Relaxed structures: CaHfO3

One point defect at a time was put into CaHfO3: O vacancy (3-fold site); Ca vacancy; Hf vacancy. The perfect cell has 30 atoms. Its lattice was held, and the atoms relaxed.

CaHfO3 (Imma), relaxed in r2SCAN (VASP):
{"group": "Imma", "cell": {"a": 5.702, "b": 7.955, "c": 5.642}, "sites": [["Ca", "4e", 0, 0.25, 0.5221], ["Hf", "4a", 0, 0, 0], ["O", "4e", 0, 0.25, 0.1091], ["O", "8g", 0.25, 0.0606, 0.75]]}

CaHfO3 (Imma), relaxed in PBEsol (Quantum ESPRESSO):
{"group": "Imma", "cell": {"a": 5.702, "b": 7.941, "c": 5.624}, "sites": [["Ca", "4e", 0, 0.25, 0.4752], ["Hf", "4a", 0, 0, 0], ["O", "4e", 0, 0.25, 0.885], ["O", "8g", 0.25, 0.0642, 0.25]]}

CaHfO3 (Imma), relaxed in vdW-DF3-opt2 (Quantum ESPRESSO):
{"group": "Imma", "cell": {"a": 5.718, "b": 7.97, "c": 5.646}, "sites": [["Ca", "4e", 0, 0.25, 0.4758], ["Hf", "4a", 0, 0, 0], ["O", "4e", 0, 0.25, 0.8854], ["O", "8g", 0.25, 0.0639, 0.25]]}

A neutral O vacancy (3-fold site) in CaHfO3 (Imma), 30-atom cell, relaxed in r2SCAN (VASP):
29
Lattice="-5.7021 0 0 0 -7.9548 0 2.8511 3.9774 8.4626" pbc="T T T"
Hf 0 -3.977 0
Hf 0 0 0
Ca -2.851 -5.966 0.118
O 0 -1.989 0.582
O -4.271 -4.451 1.42
O -1.431 -4.451 1.42
O -4.271 0.474 1.42
O -1.431 0.474 1.42
Ca 0 -5.966 2.703
Hf -2.851 -3.988 2.835
Hf -2.851 0.011 2.835
Ca 0 -1.989 2.918
O -2.851 -5.966 3.457
O -4.271 -3.503 4.23
O -1.431 -3.503 4.23
O -4.271 -0.474 4.23
O -1.431 -0.474 4.23
O 0 1.989 5.029
Ca -2.851 -1.989 5.505
Hf 0 -3.974 5.637
Hf 0 -0.003 5.637
Ca -2.851 1.989 5.786
O 0 -1.989 6.253
O -1.424 -4.45 7.054
O 1.424 -4.45 7.054
O -1.424 0.473 7.054
O 1.424 0.473 7.054
O -2.851 -1.989 7.856
Ca 0 1.989 8.325

A neutral O vacancy (3-fold site) in CaHfO3 (Imma), 30-atom cell, relaxed in PBEsol (Quantum ESPRESSO):
29
Lattice="-5.7018 0 0 0 -7.9415 0 2.8509 3.9707 8.436" pbc="T T T"
Hf 0 -7.941 0
Hf 0 -3.971 0
Ca -2.851 -5.956 0.128
O 0 -1.985 0.611
O -4.271 -4.476 1.416
O -1.431 -4.476 1.416
O -4.271 0.506 1.416
O -1.431 0.506 1.416
Ca 0 -5.956 2.681
Hf -2.851 -3.989 2.826
Hf -2.851 0.018 2.826
Ca 0 -1.985 2.916
O -2.851 -5.956 3.484
O -4.269 -3.472 4.216
O -1.432 -3.472 4.216
O -4.269 -0.498 4.216
O -1.432 -0.498 4.216
O 0 1.985 4.981
Ca -2.851 -1.985 5.467
Hf 0 -3.967 5.617
Hf 0 -0.004 5.617
Ca -2.851 1.985 5.786
O 0 -1.985 6.265
O -1.423 -4.471 7.032
O 1.423 -4.471 7.032
O -1.423 0.501 7.032
O 1.423 0.501 7.032
O -2.851 -1.985 7.793
Ca 0 1.985 8.274

A neutral O vacancy (3-fold site) in CaHfO3 (Imma), 30-atom cell, relaxed in vdW-DF3-opt2 (Quantum ESPRESSO):
29
Lattice="-5.7183 0 0 0 -7.9698 0 2.8592 3.9849 8.4693" pbc="T T T"
Ca -2.859 -5.977 0.128
O 0 -1.992 0.615
O -4.283 -4.488 1.42
O -1.435 -4.488 1.42
O -4.283 0.503 1.42
O -1.435 0.503 1.42
Ca 0 -5.977 2.694
Hf -2.859 -3.998 2.835
Hf -2.859 0.013 2.835
Ca 0 -1.992 2.929
O -2.859 -5.977 3.491
O -4.282 -3.486 4.232
O -1.436 -3.486 4.232
O -4.282 -0.499 4.232
O -1.436 -0.499 4.232
O 0 1.992 5
Ca -2.859 -1.992 5.496
Hf 0 -3.982 5.64
Hf 0 -0.003 5.64
Ca -2.859 1.992 5.801
O 0 -1.992 6.288
O -1.427 -4.487 7.059
O 1.427 -4.487 7.059
O -1.427 0.502 7.059
O 1.427 0.502 7.059
O -2.859 -1.992 7.826
Ca 0 1.992 8.32
Hf 2.859 0 8.468
Hf 2.859 3.985 8.468

A neutral Ca vacancy in CaHfO3 (Imma), 30-atom cell, spin-polarized, relaxed in r2SCAN (VASP):
29
Lattice="-5.7021 0 0 0 -7.9548 0 2.8511 3.9774 8.4626" pbc="T T T"
Hf 0 -7.935 0.011
Hf 0 -3.997 0.011
Ca -2.851 -5.966 0.179
O 0 -1.989 0.562
O -4.181 -4.327 1.314
O -1.521 -4.327 1.314
O -4.181 0.349 1.314
O -1.521 0.349 1.314
O -2.851 -1.989 2.293
Hf -2.851 -4.03 2.862
Ca 0 -1.989 2.885
Hf -2.851 0.053 2.862
O -2.851 -5.966 3.482
O -1.427 -3.464 4.248
O 1.427 -3.464 4.248
O -1.427 -0.514 4.248
O 1.427 -0.514 4.248
O 0 1.989 5.167
Ca -2.851 -1.989 5.502
Hf 0 -3.895 5.642
Hf 0 -0.083 5.642
Ca -2.851 1.989 5.804
O 0 -1.989 6.327
O -1.431 -4.459 7.014
O 1.431 -4.459 7.014
O -1.431 0.482 7.014
O 1.431 0.482 7.014
O -2.851 -1.989 7.836
Ca 0 1.989 8.421

A neutral Ca vacancy in CaHfO3 (Imma), 30-atom cell, spin-polarized, relaxed in PBEsol (Quantum ESPRESSO):
29
Lattice="-5.7018 0 0 0 -7.9415 0 2.8509 3.9707 8.436" pbc="T T T"
Hf 0 -7.917 0.026
Hf 0 -3.995 0.026
Ca -2.851 -5.956 0.135
O 0 -1.985 0.609
O -4.17 -4.36 1.304
O -1.532 -4.36 1.304
O -4.17 0.39 1.304
O -1.532 0.39 1.304
O -2.851 -1.985 2.245
Hf -2.851 -4.037 2.851
Ca 0 -1.985 2.92
Hf -2.851 0.067 2.851
O -2.851 -5.956 3.531
O -4.273 -3.431 4.221
O -1.429 -3.431 4.221
O -4.273 -0.54 4.221
O -1.429 -0.54 4.221
O 0 1.985 5.156
Ca -2.851 -1.985 5.476
Hf 0 -3.936 5.607
Hf 0 -0.034 5.607
Ca -2.851 1.985 5.819
O 0 -1.985 6.295
O -1.437 -4.459 7.006
O 1.437 -4.459 7.006
O -1.437 0.488 7.006
O 1.437 0.488 7.006
O -2.851 -1.985 7.786
Ca 0 1.985 8.358

A neutral Hf vacancy in CaHfO3 (Imma), 30-atom cell, spin-polarized, relaxed in r2SCAN (VASP):
{"group": "C2/m", "cell": {"a": 18.701, "b": 5.702, "c": 7.955, "beta": 115.17}, "sites": [["Ca", "4i", 0.0048, 0.5, 0.7776], ["Ca", "4i", 0.1509, 0, 0.9105], ["Ca", "4i", 0.1711, 0, 0.4078], ["Hf", "2c", 0, 0, 0.5], ["Hf", "4i", 0.1618, 0.5, 0.665], ["Hf", "4i", 0.1752, 0.5, 0.1844], ["O", "4i", 0.0397, 0, 0.3029], ["O", "4i", 0.1309, 0.5, 0.3823], ["O", "4i", 0.2029, 0.5, 0.9578], ["O", "8j", 0.082, 0.2519, 0.6525], ["O", "8j", 0.089, 0.2581, 0.0311], ["O", "8j", 0.2456, 0.2516, 0.6812]]}

A neutral Hf vacancy in CaHfO3 (Imma), 30-atom cell, spin-polarized, relaxed in PBEsol (Quantum ESPRESSO):
{"group": "C2/m", "cell": {"a": 18.648, "b": 5.702, "c": 7.941, "beta": 115.21}, "sites": [["Ca", "4i", 0.001, 0.5, 0.2114], ["Ca", "4i", 0.145, 0, 0.3727], ["Ca", "4i", 0.174, 0, 0.9396], ["Hf", "2c", 0, 0, 0.5], ["Hf", "4i", 0.1621, 0.5, 0.6504], ["Hf", "4i", 0.176, 0.5, 0.1763], ["O", "4i", 0.0429, 0, 0.7778], ["O", "4i", 0.1329, 0.5, 0.8766], ["O", "4i", 0.2119, 0.5, 0.46], ["O", "8j", 0.0809, 0.2519, 0.4995], ["O", "8j", 0.0878, 0.2645, 0.1318], ["O", "8j", 0.2446, 0.2516, 0.813]]}
